Relaxed structures from a DFT study of Hf on Zr's site in ZrO2 (P21/c)

They can include metastable forms and reference structures, such as a clean host or a free molecule. Learned potentials proposed many of the starting structures, and made any amorphous part.

A periodic cell (HfO48Zr23), relaxed in r2SCAN:
72
Lattice="6.0144 -5.2253 -5.2696 6.0144 5.2253 -5.2696 3.4302 0 10.5104" pbc="T T T"
O 8.533 0.877 -7.087
Zr 10.263 -0.22 -6.801
Zr 7.346 -2.836 -6.371
Zr 7.348 2.395 -6.371
O 9.079 -1.742 -6.088
O 10.923 1.27 -5.396
O 6.255 -1.268 -5.151
O 11.407 -1.269 -5.163
O 6.263 3.972 -5.141
O 8.096 -3.5 -4.452
O 8.1 1.74 -4.455
Zr 9.827 -2.397 -4.172
Zr 9.829 2.838 -4.171
Zr 12.068 0.219 -3.753
Zr 6.916 0.221 -3.743
O 8.645 -0.876 -3.459
O 5.351 -3.888 -2.763
O 5.342 1.35 -2.754
O 10.493 1.346 -2.764
O 5.823 -1.346 -2.522
O 10.977 -1.343 -2.532
O 5.836 3.894 -2.526
O 7.665 -4.355 -1.841
O 2.519 0.875 -1.819
O 7.67 0.874 -1.826
O 12.824 0.876 -1.835
Zr 4.25 -0.217 -1.532
Zr 9.403 -0.218 -1.542
Zr 14.558 -0.215 -1.548
Zr 6.486 -2.834 -1.115
Zr 6.485 2.396 -1.115
O 3.067 -1.74 -0.822
O 8.22 -1.742 -0.831
O 8.219 3.488 -0.828
O 4.911 1.27 -0.124
O 10.062 1.27 -0.132
O 5.395 -1.268 0.108
O 10.547 -1.268 0.098
O 7.24 -3.488 0.8
O 7.239 1.741 0.805
O 12.392 1.74 0.796
Zr 8.972 -2.392 1.088
Zr 8.972 2.835 1.09
Hf 0.899 0.221 1.533
Zr 6.054 0.221 1.515
Zr 11.207 0.22 1.507
O 2.62 -0.87 1.805
O 7.786 -0.874 1.801
O 12.939 -0.875 1.795
O 7.786 4.353 1.802
O 9.633 -3.881 2.499
O 4.482 1.346 2.506
O 9.633 1.345 2.497
O 4.956 -1.342 2.738
O 10.116 -1.345 2.731
O 10.116 3.883 2.732
O 6.81 0.874 3.434
Zr 3.383 -0.22 3.724
Zr 8.541 -0.219 3.718
Zr 5.623 -2.832 4.147
Zr 5.625 2.392 4.146
O 7.358 -1.742 4.43
O 7.363 3.485 4.43
O 9.209 -3.961 5.137
O 4.048 1.269 5.135
O 9.202 1.272 5.128
O 4.533 -1.268 5.368
O 6.379 1.743 6.064
Zr 8.111 -2.394 6.349
Zr 8.114 2.838 6.348
Zr 5.195 0.221 6.775
O 6.926 -0.873 7.061

A periodic cell (HfO48Zr23, charge +2), relaxed in r2SCAN:
72
Lattice="6.0144 -5.2253 -5.2696 6.0144 5.2253 -5.2696 3.4302 0 10.5104" pbc="T T T"
O 8.51 0.839 -7.082
Zr 10.201 -0.251 -6.759
Zr 7.338 2.377 -6.39
O 9.009 -1.847 -5.951
O 10.897 1.284 -5.396
O 6.288 -1.301 -5.172
O 11.389 -1.26 -5.159
O 6.218 3.913 -5.164
O 8.08 1.747 -4.476
Zr 9.795 2.824 -4.183
Zr 9.915 -2.355 -4.084
Zr 6.921 0.219 -3.755
Zr 12.09 0.238 -3.781
O 7.99 -3.457 -3.548
O 8.688 -0.824 -3.47
O 10.534 1.356 -2.776
O 5.361 -3.939 -2.715
O 5.333 1.347 -2.741
O 5.798 -1.317 -2.547
O 10.998 -1.332 -2.532
O 5.824 3.9 -2.513
O 7.919 -4.009 -2.154
O 7.696 0.937 -1.869
O 12.91 0.956 -1.931
O 2.473 0.885 -1.767
Zr 9.397 -0.189 -1.552
Zr 14.557 -0.234 -1.578
Zr 4.206 -0.193 -1.534
Zr 6.395 -2.749 -1.124
Zr 6.487 2.383 -1.112
O 3.05 -1.746 -0.829
O 8.146 -1.648 -0.827
O 8.166 3.612 -0.82
O 10.096 1.284 -0.151
O 4.89 1.283 -0.103
O 5.379 -1.276 0.088
O 10.524 -1.278 0.075
O 7.329 -3.649 0.558
O 7.277 1.703 0.748
O 12.475 1.656 0.752
Zr 8.948 -2.399 1.005
Zr 8.975 2.839 1.072
Hf 0.772 0.044 1.52
Zr 6.082 0.218 1.494
Zr 11.215 0.213 1.481
O 7.731 -0.967 1.825
O 2.584 -0.864 1.809
O 7.757 4.293 1.839
O 12.898 -0.957 1.876
O 9.613 -3.878 2.443
O 4.538 1.342 2.504
O 9.644 1.336 2.467
O 4.956 -1.341 2.728
O 10.089 -1.337 2.669
O 10.106 3.882 2.719
O 6.846 0.898 3.398
Zr 3.479 -0.255 3.704
Zr 8.527 -0.217 3.706
Zr 10.7 -2.76 3.998
Zr 5.66 -2.847 4.138
Zr 5.639 2.39 4.144
O 7.374 -1.731 4.47
O 7.321 3.535 4.47
O 4.065 1.246 5.099
O 9.19 1.248 5.123
O 9.406 -3.979 5.155
O 4.551 -1.29 5.354
O 6.372 1.703 6.053
Zr 8.07 2.785 6.348
Zr 8.13 -2.392 6.357
Zr 5.181 0.195 6.77
O 6.904 -0.9 7.074

A periodic cell (HfO96Zr47), relaxed in r2SCAN:
144
Lattice="-4.2916 10.4506 -5.2504 -4.2916 -10.4506 -5.2504 -6.8758 0 10.5295" pbc="T T T"
Hf -7.68 0.22 -8.967
O -8.757 -1.331 -7.763
O -6.927 -4.354 -7.055
O -6.933 0.868 -7.073
Zr -10.345 -0.218 -6.769
Zr -8.108 2.393 -6.352
Zr -8.108 -2.829 -6.348
O -6.377 -1.739 -6.065
O -6.375 3.482 -6.067
O -4.525 -9.192 -5.353
O -4.533 -3.958 -5.365
O -9.684 1.27 -5.361
O -4.535 1.268 -5.367
O -4.532 6.497 -5.366
O -9.203 -1.268 -5.129
O -7.358 -3.482 -4.427
O -7.357 1.739 -4.432
O -7.356 6.969 -4.425
Zr -5.623 -7.622 -4.145
Zr -10.779 -2.395 -4.136
Zr -5.624 -2.394 -4.144
Zr -5.625 2.831 -4.146
Zr -5.62 8.062 -4.145
Zr -8.54 -5.005 -3.716
Zr -3.389 -5.006 -3.726
Zr -8.541 0.219 -3.717
Zr -3.388 0.218 -3.727
Zr -8.54 5.446 -3.716
Zr -3.388 5.446 -3.725
O -6.807 -6.096 -3.437
O -11.96 -0.871 -3.429
O -6.807 -0.87 -3.436
O -6.807 4.355 -3.437
O -4.95 -9.115 -2.747
O -10.116 -3.881 -2.726
O -4.963 -3.881 -2.734
O -10.115 1.345 -2.728
O -4.963 1.344 -2.736
O -4.962 6.576 -2.734
O -4.483 -6.571 -2.506
O -9.634 -1.344 -2.498
O -4.48 -1.344 -2.504
O -9.635 3.882 -2.496
O -4.481 3.883 -2.506
O -7.79 -4.354 -1.795
O -2.636 -4.355 -1.805
O -12.941 0.872 -1.789
O -7.79 0.872 -1.797
O -2.635 0.871 -1.804
O -7.789 6.097 -1.796
Zr -6.056 -5.444 -1.515
Zr -11.209 -0.218 -1.507
Zr -6.057 -0.219 -1.515
Zr -6.056 5.007 -1.515
Zr -8.973 -2.831 -1.086
Zr -3.816 -2.831 -1.094
Zr -8.973 2.396 -1.086
Zr -3.818 2.395 -1.096
Zr -8.972 7.62 -1.087
O -7.238 -6.966 -0.806
O -12.391 -1.741 -0.798
O -7.239 -1.741 -0.805
O -2.078 -1.742 -0.814
O -7.238 3.485 -0.806
O -2.083 3.481 -0.815
O -7.236 8.71 -0.808
O -10.549 -3.956 -0.096
O -5.392 -3.957 -0.106
O -10.547 1.268 -0.098
O -5.393 1.268 -0.106
O -10.548 6.494 -0.096
O -5.392 6.494 -0.107
O -10.066 -6.492 0.135
O -4.91 -6.494 0.124
O -10.066 -1.267 0.135
O -4.911 -1.268 0.125
O -10.069 3.956 0.136
O -4.911 3.958 0.125
O -8.22 -8.709 0.832
O -13.374 -3.484 0.843
O -8.221 -3.483 0.835
O -13.378 1.722 0.848
O -8.22 1.742 0.833
O -3.066 1.741 0.824
O -8.221 6.967 0.833
Zr -6.487 -7.618 1.115
Zr -11.646 -2.389 1.124
Zr -6.487 -2.394 1.116
Zr -11.647 2.825 1.126
Zr -6.487 2.832 1.115
Zr -9.405 -5.005 1.545
Zr -9.403 0.221 1.543
Zr -4.25 0.22 1.535
Zr -9.405 5.444 1.544
O -7.671 -6.096 1.825
O -12.84 -0.869 1.829
O -7.67 -0.87 1.824
O -2.516 -0.872 1.816
O -12.826 4.352 1.834
O -7.67 4.355 1.824
O -10.98 -3.879 2.535
O -5.825 -3.881 2.526
O -10.977 1.344 2.533
O -5.824 1.345 2.525
O -10.979 6.571 2.534
O -10.496 -6.571 2.765
O -10.502 -1.342 2.762
O -5.342 -1.343 2.754
O -10.498 3.881 2.763
O -5.343 3.882 2.754
O -10.496 9.107 2.767
O -8.653 -4.355 3.466
O -8.651 0.87 3.465
O -3.495 0.873 3.454
O -8.652 6.097 3.464
Zr -6.92 -5.447 3.746
Zr -12.075 -0.217 3.75
Zr -6.918 -0.219 3.745
Zr -6.919 5.008 3.745
Zr -12.07 -5.445 3.754
Zr -12.07 5.007 3.754
Zr -9.835 -8.062 4.179
Zr -9.835 -2.83 4.173
Zr -9.835 2.394 4.172
Zr -4.681 2.396 4.164
Zr -9.832 7.621 4.175
O -8.104 -6.97 4.458
O -8.101 -1.742 4.454
O -8.101 3.483 4.455
O -6.255 1.269 5.155
O -10.926 -6.494 5.395
O -10.927 -1.268 5.393
O -5.774 -1.268 5.386
O -10.927 3.959 5.394
O -10.915 9.198 5.407
O -9.084 -3.483 6.094
O -9.084 1.743 6.094
Zr -7.35 -2.393 6.375
Zr -7.349 2.832 6.376
Zr -5.111 0.221 6.796
O -8.53 -0.87 7.086
O -8.532 4.355 7.085
O -6.688 1.345 7.788
Zr -7.776 -0.216 9.009

A periodic cell (HfO96Zr47, charge +2), relaxed in r2SCAN:
144
Lattice="-4.2916 10.4506 -5.2504 -4.2916 -10.4506 -5.2504 -6.8758 0 10.5295" pbc="T T T"
Hf -7.795 0.039 -8.98
O -9.203 1.298 -7.947
O -8.75 -1.327 -7.751
O -6.671 1.204 -7.387
O -6.921 -4.333 -7.062
Zr -10.383 -0.221 -6.739
Zr -8.115 -2.839 -6.329
Zr -8.181 2.474 -6.328
O -6.429 -1.613 -6.056
O -6.433 3.551 -6.036
O -4.534 -3.963 -5.371
O -4.513 1.24 -5.388
O -4.538 6.479 -5.359
O -9.699 1.284 -5.342
O -9.215 -1.266 -5.125
O -7.26 1.571 -4.638
O -7.336 -3.497 -4.458
O -7.37 6.923 -4.441
Zr -5.627 2.816 -4.173
Zr -5.604 -7.625 -4.133
Zr -10.783 -2.389 -4.123
Zr -5.625 -2.386 -4.146
Zr -5.675 8.007 -4.149
Zr -8.542 -5.008 -3.726
Zr -3.377 -5.003 -3.727
Zr -8.535 0.211 -3.724
Zr -3.381 0.21 -3.727
Zr -8.56 5.424 -3.694
Zr -3.399 5.43 -3.73
O -6.81 -6.117 -3.442
O -11.969 -0.858 -3.408
O -6.834 -0.922 -3.396
O -6.855 4.267 -3.404
O -10.112 -3.881 -2.73
O -4.97 -3.875 -2.739
O -10.108 1.336 -2.716
O -4.945 1.34 -2.75
O -4.97 6.569 -2.728
O -4.5 -6.551 -2.513
O -9.636 -1.336 -2.494
O -4.481 -1.34 -2.516
O -9.658 3.87 -2.48
O -4.48 3.88 -2.512
O -7.738 0.935 -1.865
O -7.789 -4.338 -1.815
O -2.637 -4.341 -1.821
O -2.606 0.878 -1.815
O -7.779 6.095 -1.809
O -12.979 0.876 -1.707
Zr -6.084 -5.429 -1.52
Zr -11.22 -0.21 -1.492
Zr -6.051 -0.223 -1.519
Zr -6.055 4.986 -1.512
Zr -8.974 -2.817 -1.089
Zr -3.838 -2.838 -1.107
Zr -8.962 2.386 -1.086
Zr -3.805 2.391 -1.104
Zr -8.981 7.598 -1.087
O -7.252 -6.954 -0.782
O -12.404 -1.745 -0.794
O -7.252 -1.717 -0.782
O -2.103 -1.747 -0.814
O -7.25 3.498 -0.779
O -2.047 3.461 -0.809
O -7.254 8.703 -0.791
O -12.45 3.377 -0.651
O -5.404 -3.971 -0.101
O -10.549 -3.946 -0.102
O -10.565 1.281 -0.071
O -5.364 1.268 -0.11
O -10.552 6.473 -0.091
O -5.391 6.49 -0.102
O -10.062 -6.485 0.124
O -4.911 -6.513 0.127
O -10.073 -1.263 0.135
O -4.905 -1.279 0.123
O -4.896 3.948 0.119
O -10.064 3.95 0.152
O -13.382 -3.489 0.838
O -8.21 -3.499 0.833
O -8.199 1.716 0.812
O -3.006 1.697 0.807
O -8.218 6.971 0.837
O -8.234 -8.717 0.853
Zr -6.513 -7.635 1.131
Zr -11.653 -2.407 1.104
Zr -6.476 -2.406 1.121
Zr -6.473 2.828 1.113
Zr -11.541 2.863 1.215
Zr -9.4 -4.995 1.526
Zr -9.361 0.205 1.532
Zr -4.243 0.211 1.529
Zr -9.38 5.456 1.547
O -12.859 -0.866 1.83
O -7.656 -0.892 1.834
O -2.508 -0.892 1.838
O -13.47 1.763 1.76
O -7.663 4.345 1.827
O -12.783 4.388 1.836
O -7.716 -6.151 1.891
O -10.971 -3.884 2.527
O -5.851 -3.916 2.542
O -10.91 1.335 2.539
O -5.813 1.335 2.518
O -10.966 6.568 2.538
O -10.518 -6.561 2.725
O -5.331 3.879 2.746
O -10.498 -1.356 2.757
O -5.327 -1.365 2.754
O -10.475 3.878 2.773
O -10.497 9.105 2.77
O -8.671 -4.411 3.492
O -8.628 0.853 3.467
O -3.492 0.881 3.454
O -8.64 6.093 3.462
Zr -11.965 -0.261 3.738
Zr -6.899 -0.23 3.748
Zr -6.901 5.012 3.735
Zr -6.945 -5.485 3.782
Zr -12.089 -5.428 3.75
Zr -12.081 5.019 3.76
Zr -9.899 -7.988 4.056
Zr -9.811 -2.854 4.178
Zr -9.803 2.378 4.179
Zr -4.689 2.396 4.163
Zr -9.831 7.598 4.165
O -8.088 -1.763 4.448
O -8.091 3.484 4.446
O -11.199 -9.209 5.206
O -6.251 1.265 5.152
O -10.892 -6.516 5.388
O -10.911 -1.292 5.381
O -5.769 -1.276 5.391
O -10.943 3.933 5.39
O -10.964 9.139 5.389
O -9.081 -3.485 6.091
O -9.081 1.734 6.088
Zr -7.364 2.835 6.343
Zr -7.34 -2.406 6.374
Zr -5.12 0.203 6.802
O -8.525 -0.883 7.091
O -8.543 4.356 7.082
O -6.705 1.351 7.765
Zr -7.782 -0.239 8.991

A periodic cell (HfO48Zr23, charge +2), relaxed in HSE06:
72
Lattice="6.0144 -5.2253 -5.2696 6.0144 5.2253 -5.2696 3.4302 0 10.5104" pbc="T T T"
O 8.52 0.848 -7.096
Zr 10.196 -0.25 -6.761
Zr 7.343 2.374 -6.389
O 8.999 -1.842 -5.933
O 10.905 1.287 -5.4
O 6.276 -1.302 -5.166
O 11.378 -1.255 -5.151
O 6.198 3.9 -5.162
O 8.091 1.732 -4.494
Zr 9.793 2.821 -4.187
Zr 9.921 -2.345 -4.084
Zr 6.929 0.22 -3.754
Zr 12.096 0.244 -3.779
O 8.007 -3.466 -3.536
O 8.685 -0.83 -3.452
O 5.343 1.345 -2.752
O 10.546 1.355 -2.78
O 5.36 -3.93 -2.713
O 5.787 -1.319 -2.541
O 10.985 -1.333 -2.53
O 5.809 3.896 -2.504
O 7.923 -4.001 -2.173
O 7.702 0.948 -1.882
O 12.916 0.963 -1.942
O 2.482 0.898 -1.779
Zr 9.392 -0.188 -1.553
Zr 14.548 -0.242 -1.584
Zr 4.201 -0.192 -1.538
Zr 6.396 -2.744 -1.118
Zr 6.495 2.381 -1.113
O 3.04 -1.731 -0.811
O 8.139 -1.64 -0.812
O 8.163 3.625 -0.808
O 10.109 1.284 -0.158
O 4.904 1.284 -0.111
O 5.373 -1.28 0.091
O 10.512 -1.281 0.083
O 7.325 -3.645 0.554
O 12.483 1.644 0.739
O 7.285 1.696 0.731
Zr 8.941 -2.398 1.003
Zr 8.973 2.84 1.068
Hf 0.772 0.043 1.522
Zr 6.088 0.221 1.493
Zr 11.22 0.213 1.483
O 7.726 -0.972 1.834
O 2.59 -0.884 1.827
O 12.888 -0.973 1.892
O 7.75 4.283 1.852
O 9.627 -3.876 2.437
O 4.557 1.344 2.493
O 9.657 1.336 2.459
O 4.952 -1.339 2.738
O 10.081 -1.338 2.683
O 10.095 3.883 2.723
O 6.857 0.91 3.381
Zr 3.486 -0.262 3.701
Zr 8.52 -0.217 3.704
Zr 10.703 -2.759 3.998
Zr 5.667 -2.851 4.142
Zr 5.64 2.388 4.142
O 7.364 -1.718 4.485
O 7.305 3.544 4.483
O 9.41 -3.977 5.139
O 4.073 1.245 5.087
O 9.201 1.245 5.113
O 4.54 -1.289 5.359
O 6.377 1.688 6.035
Zr 8.058 2.778 6.343
Zr 8.123 -2.384 6.354
Zr 5.183 0.196 6.772
O 6.892 -0.908 7.09

A periodic cell (HfO48Zr23), relaxed in HSE06:
72
Lattice="6.0144 -5.2253 -5.2696 6.0144 5.2253 -5.2696 3.4302 0 10.5104" pbc="T T T"
O 8.54 0.884 -7.099
Zr 10.259 -0.219 -6.803
Zr 7.349 -2.836 -6.37
Zr 7.352 2.392 -6.371
O 9.072 -1.732 -6.075
O 10.936 1.27 -5.402
O 11.397 -1.269 -5.156
O 6.244 -1.267 -5.145
O 6.247 3.961 -5.143
O 8.109 -3.498 -4.469
O 8.108 1.73 -4.469
Zr 9.826 -2.392 -4.174
Zr 9.827 2.836 -4.174
Zr 12.073 0.219 -3.751
Zr 6.92 0.221 -3.74
O 8.64 -0.883 -3.446
O 5.353 -3.881 -2.763
O 5.353 1.349 -2.76
O 10.506 1.345 -2.77
O 5.811 -1.343 -2.513
O 10.967 -1.342 -2.523
O 5.819 3.887 -2.516
O 7.676 -4.343 -1.844
O 2.526 0.885 -1.832
O 7.678 0.884 -1.839
O 12.831 0.884 -1.849
Zr 14.552 -0.218 -1.554
Zr 4.244 -0.219 -1.535
Zr 9.398 -0.22 -1.544
Zr 6.49 -2.833 -1.11
Zr 6.49 2.394 -1.109
O 3.059 -1.732 -0.808
O 8.212 -1.731 -0.817
O 8.213 3.496 -0.816
O 4.922 1.269 -0.131
O 10.075 1.269 -0.14
O 5.383 -1.267 0.116
O 10.536 -1.267 0.106
O 7.247 -3.496 0.789
O 7.247 1.732 0.791
O 12.399 1.731 0.782
Zr 8.967 -2.391 1.085
Zr 8.967 2.835 1.086
Hf 0.9 0.221 1.532
Zr 6.06 0.223 1.518
Zr 11.212 0.221 1.511
O 2.623 -0.885 1.822
O 7.779 -0.883 1.814
O 12.932 -0.885 1.808
O 7.779 4.342 1.813
O 9.643 -3.881 2.49
O 4.493 1.346 2.499
O 9.644 1.344 2.489
O 4.948 -1.342 2.745
O 10.104 -1.344 2.736
O 10.104 3.881 2.737
O 6.817 0.884 3.421
Zr 3.383 -0.219 3.724
Zr 8.537 -0.219 3.715
Zr 5.629 2.392 4.149
Zr 5.628 -2.833 4.15
O 7.351 -1.731 4.442
O 7.354 3.494 4.442
O 9.213 -3.956 5.121
O 4.06 1.27 5.129
O 9.213 1.271 5.12
O 4.523 -1.269 5.376
O 6.384 1.732 6.05
Zr 8.107 -2.391 6.345
Zr 8.107 2.836 6.344
Zr 5.199 0.221 6.778
O 6.918 -0.882 7.073

A periodic cell (HfO48Zr23, charge +1, net moment 1 μB), relaxed in HSE06:
72
Lattice="6.0144 -5.2253 -5.2696 6.0144 5.2253 -5.2696 3.4302 0 10.5104" pbc="T T T"
O 8.52 0.871 -7.091
Zr 10.231 -0.209 -6.795
Zr 7.346 2.39 -6.367
O 9.078 -1.74 -6.052
O 10.929 1.282 -5.395
O 11.434 -1.244 -5.165
O 6.267 -1.299 -5.148
O 6.224 3.93 -5.138
O 8.105 1.727 -4.452
O 8.167 -3.535 -4.43
Zr 9.961 -2.335 -4.164
Zr 9.825 2.832 -4.183
Zr 6.917 0.207 -3.744
Zr 12.103 0.253 -3.745
O 8.628 -0.96 -3.454
O 5.326 -3.886 -2.758
O 5.357 1.339 -2.754
O 10.51 1.345 -2.771
O 5.808 -1.345 -2.521
O 10.995 -1.322 -2.533
O 5.811 3.882 -2.519
O 7.657 -4.338 -1.863
O 7.686 0.865 -1.852
O 2.509 0.886 -1.766
O 12.849 0.902 -1.846
Zr 4.243 -0.222 -1.525
Zr 9.406 -0.221 -1.545
Zr 14.552 -0.222 -1.548
Zr 6.483 -2.822 -1.114
Zr 6.514 2.377 -1.121
O 8.223 3.493 -0.852
O 3.065 -1.753 -0.821
O 8.212 -1.726 -0.823
O 4.915 1.284 -0.121
O 10.074 1.271 -0.145
O 5.382 -1.259 0.109
O 10.538 -1.264 0.093
O 7.251 -3.481 0.778
O 7.242 1.739 0.782
O 12.398 1.734 0.781
Zr 8.966 -2.385 1.067
Zr 8.968 2.835 1.083
Zr 6.063 0.216 1.521
Zr 11.212 0.226 1.501
Hf 0.815 0.127 1.575
O 7.778 -0.88 1.811
O 12.932 -0.887 1.811
O 2.623 -0.818 1.758
O 7.793 4.353 1.812
O 9.645 -3.87 2.491
O 9.642 1.349 2.485
O 4.506 1.37 2.503
O 4.927 -1.335 2.738
O 10.104 -1.338 2.72
O 10.106 3.886 2.745
O 6.815 0.881 3.425
Zr 3.379 -0.196 3.713
Zr 8.528 -0.214 3.712
Zr 5.622 -2.824 4.148
Zr 10.76 -2.795 4.085
Zr 5.631 2.391 4.156
O 7.355 -1.729 4.448
O 7.348 3.49 4.446
O 9.272 -3.966 5.148
O 9.211 1.247 5.128
O 4.051 1.266 5.125
O 4.52 -1.263 5.378
O 6.361 1.728 6.067
Zr 8.094 -2.387 6.347
Zr 8.08 2.806 6.346
Zr 5.183 0.203 6.787
O 6.915 -0.868 7.081

A periodic cell (HfO48Zr23, charge +2), relaxed in DD-RSH-CAM:
72
Lattice="6.0144 -5.2253 -5.2696 6.0144 5.2253 -5.2696 3.4302 0 10.5104" pbc="T T T"
O 8.543 0.876 -7.126
Zr 10.192 -0.251 -6.759
Zr 7.35 2.373 -6.391
O 8.99 -1.829 -5.918
O 10.92 1.293 -5.411
O 6.254 -1.304 -5.158
O 11.363 -1.251 -5.141
O 6.177 3.895 -5.147
O 8.113 1.703 -4.523
Zr 9.788 2.823 -4.184
Zr 9.917 -2.339 -4.077
Zr 6.934 0.222 -3.758
Zr 12.104 0.249 -3.785
O 8.03 -3.503 -3.564
O 8.666 -0.854 -3.42
O 5.361 1.342 -2.766
O 10.563 1.352 -2.794
O 5.379 -3.929 -2.722
O 5.772 -1.319 -2.532
O 10.968 -1.331 -2.519
O 5.79 3.899 -2.495
O 7.935 -3.981 -2.194
O 12.932 0.983 -1.968
O 7.716 0.969 -1.907
O 2.501 0.924 -1.805
Zr 14.54 -0.246 -1.581
Zr 4.198 -0.194 -1.537
Zr 9.385 -0.189 -1.548
Zr 6.399 -2.741 -1.117
Zr 6.503 2.38 -1.117
O 3.02 -1.699 -0.779
O 8.123 -1.62 -0.784
O 8.156 3.633 -0.783
O 10.128 1.283 -0.17
O 4.923 1.285 -0.125
O 5.359 -1.285 0.099
O 10.495 -1.283 0.096
O 7.335 -3.654 0.533
O 12.499 1.624 0.711
O 7.301 1.677 0.708
Zr 8.935 -2.394 1.009
Zr 8.968 2.841 1.072
Hf 0.767 0.035 1.525
Zr 6.093 0.223 1.489
Zr 11.227 0.215 1.48
O 7.713 -0.987 1.857
O 12.872 -0.996 1.917
O 2.567 -0.915 1.865
O 7.737 4.266 1.873
O 9.645 -3.873 2.427
O 9.677 1.337 2.447
O 4.572 1.343 2.483
O 10.066 -1.334 2.698
O 10.078 3.887 2.736
O 4.934 -1.337 2.751
O 6.874 0.934 3.353
Zr 3.476 -0.262 3.707
Zr 8.511 -0.216 3.706
Zr 10.708 -2.758 3.996
Zr 5.672 -2.853 4.136
Zr 5.643 2.385 4.138
O 7.343 -1.693 4.509
O 7.288 3.562 4.506
O 9.432 -3.984 5.128
O 4.088 1.248 5.076
O 9.219 1.247 5.099
O 4.522 -1.287 5.371
O 6.394 1.661 6.005
Zr 8.047 2.776 6.345
Zr 8.115 -2.379 6.356
Zr 5.186 0.199 6.772
O 6.877 -0.928 7.116

A periodic cell (HfO48Zr23), relaxed in DD-RSH-CAM:
72
Lattice="6.0144 -5.2253 -5.2696 6.0144 5.2253 -5.2696 3.4302 0 10.5104" pbc="T T T"
O 8.559 0.913 -7.129
Zr 10.252 -0.221 -6.801
Zr 7.357 -2.837 -6.372
Zr 7.36 2.389 -6.373
O 9.053 -1.703 -6.045
O 10.955 1.272 -5.417
O 6.225 -1.269 -5.13
O 11.379 -1.271 -5.142
O 6.226 3.957 -5.129
O 8.128 -3.525 -4.5
O 8.127 1.701 -4.499
Zr 9.82 -2.389 -4.173
Zr 9.821 2.838 -4.172
Zr 12.081 0.221 -3.752
Zr 6.928 0.224 -3.742
O 8.621 -0.912 -3.416
O 5.369 -3.882 -2.777
O 5.371 1.346 -2.774
O 10.525 1.341 -2.785
O 5.793 -1.34 -2.498
O 10.949 -1.339 -2.508
O 5.8 3.89 -2.501
O 7.695 -4.313 -1.872
O 2.544 0.914 -1.862
O 7.697 0.913 -1.869
O 12.85 0.914 -1.879
Zr 14.545 -0.22 -1.552
Zr 4.236 -0.221 -1.533
Zr 9.391 -0.222 -1.543
Zr 6.497 -2.835 -1.111
Zr 6.498 2.391 -1.111
O 3.041 -1.703 -0.777
O 8.193 -1.701 -0.787
O 8.194 3.525 -0.787
O 10.093 1.271 -0.155
O 4.94 1.272 -0.146
O 5.364 -1.269 0.131
O 10.518 -1.27 0.121
O 7.266 -3.525 0.76
O 7.266 1.702 0.761
O 12.418 1.702 0.752
Zr 8.959 -2.389 1.086
Zr 8.96 2.837 1.088
Hf 0.907 0.222 1.53
Zr 6.067 0.225 1.516
Zr 11.219 0.224 1.509
O 7.76 -0.912 1.844
O 12.913 -0.914 1.838
O 7.76 4.313 1.843
O 2.607 -0.915 1.853
O 9.661 -3.884 2.475
O 4.511 1.343 2.484
O 9.662 1.341 2.474
O 4.93 -1.34 2.76
O 10.086 -1.341 2.75
O 10.086 3.883 2.752
O 6.836 0.913 3.391
Zr 3.376 -0.221 3.727
Zr 8.53 -0.222 3.717
Zr 5.635 -2.835 4.149
Zr 5.636 2.39 4.148
O 7.331 -1.702 4.472
O 7.334 3.524 4.472
O 9.231 -3.952 5.105
O 4.079 1.273 5.115
O 9.232 1.274 5.105
O 4.504 -1.272 5.392
O 6.402 1.703 6.02
Zr 8.099 -2.388 6.347
Zr 8.1 2.838 6.345
Zr 5.206 0.223 6.777
O 6.899 -0.91 7.103

A periodic cell (HfO48Zr23, charge +1, net moment 1 μB), relaxed in DD-RSH-CAM:
72
Lattice="6.0144 -5.2253 -5.2696 6.0144 5.2253 -5.2696 3.4302 0 10.5104" pbc="T T T"
O 8.537 0.897 -7.123
Zr 10.221 -0.209 -6.793
Zr 7.351 2.386 -6.37
O 9.063 -1.715 -6.023
O 10.944 1.286 -5.409
O 11.422 -1.239 -5.151
O 6.254 -1.304 -5.14
O 6.202 3.919 -5.121
O 8.189 -3.562 -4.457
O 8.124 1.698 -4.487
Zr 9.968 -2.319 -4.156
Zr 9.818 2.838 -4.181
Zr 6.93 0.204 -3.749
Zr 12.113 0.265 -3.746
O 8.623 -0.979 -3.424
O 5.337 -3.894 -2.771
O 5.377 1.334 -2.77
O 10.53 1.347 -2.783
O 5.791 -1.342 -2.509
O 10.985 -1.315 -2.522
O 5.791 3.882 -2.505
O 7.672 -4.311 -1.894
O 7.705 0.892 -1.88
O 12.87 0.932 -1.873
O 2.523 0.913 -1.789
Zr 4.236 -0.223 -1.526
Zr 9.402 -0.221 -1.543
Zr 14.548 -0.226 -1.544
Zr 6.487 -2.826 -1.121
Zr 6.518 2.371 -1.121
O 3.046 -1.726 -0.794
O 8.192 -1.696 -0.797
O 8.201 3.519 -0.818
O 10.091 1.275 -0.159
O 4.924 1.292 -0.132
O 5.365 -1.259 0.119
O 10.522 -1.265 0.105
O 7.271 -3.504 0.747
O 7.258 1.713 0.756
O 12.42 1.706 0.751
Zr 8.959 -2.379 1.064
Zr 8.962 2.839 1.087
Zr 6.063 0.22 1.518
Zr 11.217 0.23 1.495
Hf 0.811 0.106 1.585
O 2.601 -0.863 1.801
O 7.757 -0.905 1.838
O 12.911 -0.918 1.84
O 7.776 4.33 1.842
O 9.66 -3.867 2.475
O 9.658 1.346 2.47
O 4.521 1.373 2.489
O 10.088 -1.334 2.73
O 4.912 -1.331 2.754
O 10.089 3.889 2.761
O 6.832 0.908 3.396
Zr 3.37 -0.2 3.714
Zr 8.52 -0.214 3.713
Zr 5.629 -2.824 4.147
Zr 10.76 -2.792 4.074
Zr 5.633 2.387 4.154
O 7.339 -1.702 4.476
O 7.327 3.515 4.474
O 9.301 -3.97 5.136
O 9.227 1.247 5.114
O 4.066 1.269 5.112
O 4.503 -1.267 5.394
O 6.377 1.697 6.038
Zr 8.094 -2.387 6.349
Zr 8.07 2.801 6.349
Zr 5.187 0.203 6.787
O 6.898 -0.896 7.107
